Relaxed structures: CuBr

In CuBr, every Br atom was replaced by Cl or I. Each began in the structure of CuBr, and the atoms and the lattice relaxed within its symmetry.

CuCl (F-43m), held on the lattice of CuBr, relaxed in PBE (GPAW):
{"group": "F-43m", "cell": {"a": 5.745}, "sites": [["Cl", "4c", 0.25, 0.25, 0.25], ["Cu", "4a", 0, 0, 0]]}
